Sn2Ge11Si (R3m)

The starting structure is that of Ge (Fd-3m), with 1/7 of the Ge replaced by Sn and 1/14 of the Ge replaced by Si in one ordered arrangement.

How was it computed?
The geometry is from r2SCAN (VASP, 520 eV cutoff) under symmetry constraints. Values from the machine-learned potential PET-MAD-S 1.6 follow a separate relaxation.

Computing times, on virtual CPUs of a shared Intel Xeon server
Method | k-points | One run
r2SCAN (VASP) | 9×9×9 | 11 min on 16 CPUs
PET-MAD-S 1.6 | n/a | under 1 s on 1 CPU
One run is the wall time to compute the 14-atom cell from scratch, at fixed geometry with those k-points, plus any analysis of its bands, orbitals and charges, which differs between methods.

The density of states is a broadened average over interpolated bands, and can be 20% or more from the value at the Fermi level itself.

What does the calculation predict?
Property | Method and value
Formation energy (eV/atom) | r2SCAN gives 0.067, PET-MAD-S 1.6 gives 0.060
Volume per atom (Å³) | r2SCAN gives 24.31, PET-MAD-S 1.6 gives 24.39
Bulk modulus (GPa) | PET-MAD-S 1.6 gives 57
Density of states within 0.4 eV of E_F (states/eV per atom) | r2SCAN gives 0.12

It has no band gap in r2SCAN. With 12×12×12 k-points in place of 9×9×9, r2SCAN gives a density of states within 0.4 eV of E_F of 0.14 states/eV per atom.

What is known of its stability?
At 0 K, PET-MAD-S 1.6 finds no imaginary vibration in a supercell of 56 atoms. In r2SCAN it is unstable against its elements.

Where are the atoms?
The crystal is trigonal, R3m (No. 160, hexagonal axes), with a = 4.078 Å, c = 70.882 Å. Its sites are Si 3a (0, 0, 0.3953); Ge 3a (0, 0, 0.0054), 3a (0, 0, 0.6833), 3a (0, 0, 0.7182), 3a (0, 0, 0.4292), 3a (0, 0, 0.1071), 3a (0, 0, 0.1419), 3a (0, 0, 0.8197), 3a (0, 0, 0.8545), 3a (0, 0, 0.5324), 3a (0, 0, 0.5672), 3a (0, 0, 0.2451); Sn 3a (0, 0, 0.2823), 3a (0, 0, 0.9682).